Computed properties of HfZrCSe (P63mc)

HfZrCSe was modelled from HfZrCS (P63mc) by replacing S by Se.

Method
r2SCAN: meta-GGA DFT (our DFT code), gave the structure
PBEsol: plane-wave DFT (our DFT code), relaxed for itself
PET-MAD-S 1.6: machine-learned potential, relaxed for itself

Computing times, on virtual CPUs of a shared AMD EPYC server
Method | k-points | One run
r2SCAN (our DFT code) | 13×13×3 | 60 s on 1 CPU
PBEsol (our DFT code) | 13×13×3 | 45 s on 1 CPU
r2SCAN+SOC (our DFT code) | 13×13×3 | 2.2 min on 1 CPU
OFR2 (VASP) | 13×13×3 | not given
HSE06 (our DFT code) | 11×11×3 | 55 s on 8 CPUs
PET-MAD-S 1.6 | n/a | under 1 s on 1 CPU
One run is the wall time to compute the 8-atom cell from scratch, at fixed geometry with those k-points, plus any analysis of its bands, orbitals and charges, which differs between methods.

The formation energy's elemental references include diamond-cubic C. The density of states is a broadened average over interpolated bands, and can be 20% or more from the value at the Fermi level itself.

Properties
Formation energy (eV/atom): r2SCAN gives −1.385, PBEsol gives −1.296, PET-MAD-S 1.6 gives −1.384
Volume per atom (Å³): r2SCAN gives 16.17, PBEsol gives 15.71, PET-MAD-S 1.6 gives 16.13
Bulk modulus (GPa): PBEsol gives 169, PET-MAD-S 1.6 gives 151
Density of states at E_F (states/eV per atom): r2SCAN gives 0.18, PBEsol gives 0.18
Shear modulus (GPa): PBEsol gives 118, PET-MAD-S 1.6 gives 108
Debye temperature from elasticity (K): PBEsol gives 463, PET-MAD-S 1.6 gives 445
Highest phonon at Γ (cm⁻¹): PBEsol gives 581, PET-MAD-S 1.6 gives 557

It has no band gap in r2SCAN, and the states at the Fermi level are mainly Zr d and Hf d. It has none in HSE06 either.

Stability
At 0 K, PBEsol in the program GPAW finds no imaginary vibration at the zone centre.

Structure
The crystal is hexagonal (P63mc). Its primitive cell in POSCAR format:
HfZrCSe
1.0
3.4567 0 0
-1.7284 2.9936 0
0 0 12.5031
C Se Zr Hf
2 2 2 2
Direct
0 0 0.4035
0 0 0.9035
0.3333 0.6667 0.6477
0.6667 0.3333 0.1477
0.3333 0.6667 0.3045
0.6667 0.3333 0.8045
0.3333 0.6667 0.9947
0.6667 0.3333 0.4947